Relaxed structures: InGaN2

In InGaN2, one In atom in 9 was replaced by Sc, Zn or Hg. All runs used one cell of 36 atoms, in which the atoms and the lattice relaxed.

Sc substituting for In in InGaN2 (P3m1), 1 in 9, relaxed in PBE (VASP):
{"group": "R3m", "cell": {"a": 10.17, "c": 16.665}, "sites": [["Ga", "9b", 0.1103, 0.2205, 0.1098], ["Ga", "9b", 0.1109, 0.5554, 0.1091], ["Ga", "9b", 0.1111, 0.5556, 0.4427], ["In", "3a", 0, 0, 0.6099], ["In", "3a", 0, 0, 0.9434], ["In", "18c", 0.0001, 0.3323, 0.277], ["N", "3a", 0, 0, 0.1482], ["N", "3a", 0, 0, 0.4784], ["N", "3a", 0, 0, 0.8117], ["N", "9b", 0.1078, 0.2156, 0.3254], ["N", "9b", 0.1108, 0.5554, 0.3259], ["N", "9b", 0.111, 0.2221, 0.993], ["N", "18c", 0.0001, 0.3334, 0.4784], ["Sc", "3a", 0, 0, 0.2779]]}

Zn substituting for In in InGaN2 (P3m1), 1 in 9, relaxed in PBE (VASP):
{"group": "R3m", "cell": {"a": 10.116, "c": 16.667}, "sites": [["Ga", "9b", 0.1091, 0.2183, 0.7778], ["Ga", "9b", 0.1099, 0.2198, 0.108], ["Ga", "9b", 0.1103, 0.5551, 0.1094], ["In", "3a", 0, 0, 0.2768], ["In", "3a", 0, 0, 0.6092], ["In", "18c", 0, 0.3296, 0.9433], ["N", "3a", 0, 0, 0.1464], ["N", "3a", 0, 0, 0.4781], ["N", "3a", 0, 0, 0.8168], ["N", "9b", 0.1057, 0.2113, 0.9916], ["N", "9b", 0.1097, 0.5548, 0.9926], ["N", "9b", 0.1108, 0.2215, 0.6604], ["N", "18c", 0.0001, 0.3331, 0.1451], ["Zn", "3a", 0, 0, 0.9428]]}

Hg substituting for In in InGaN2 (P3m1), 1 in 9, spin-polarized, relaxed in PBE (VASP):
{"group": "R3m", "cell": {"a": 10.168, "c": 16.839}, "sites": [["Ga", "9b", 0.1104, 0.5552, 0.1097], ["Ga", "9b", 0.1108, 0.5554, 0.4411], ["Ga", "9b", 0.1108, 0.2217, 0.1112], ["Hg", "3a", 0, 0, 0.9349], ["In", "3a", 0, 0, 0.2785], ["In", "3a", 0, 0, 0.6101], ["In", "18c", 0.0001, 0.3314, 0.9431], ["N", "3a", 0, 0, 0.1477], ["N", "3a", 0, 0, 0.4788], ["N", "3a", 0, 0, 0.8024], ["N", "9b", 0.1048, 0.5524, 0.6637], ["N", "9b", 0.1098, 0.5549, 0.9935], ["N", "9b", 0.11, 0.555, 0.3252], ["N", "18c", 0.0003, 0.3326, 0.8127]]}
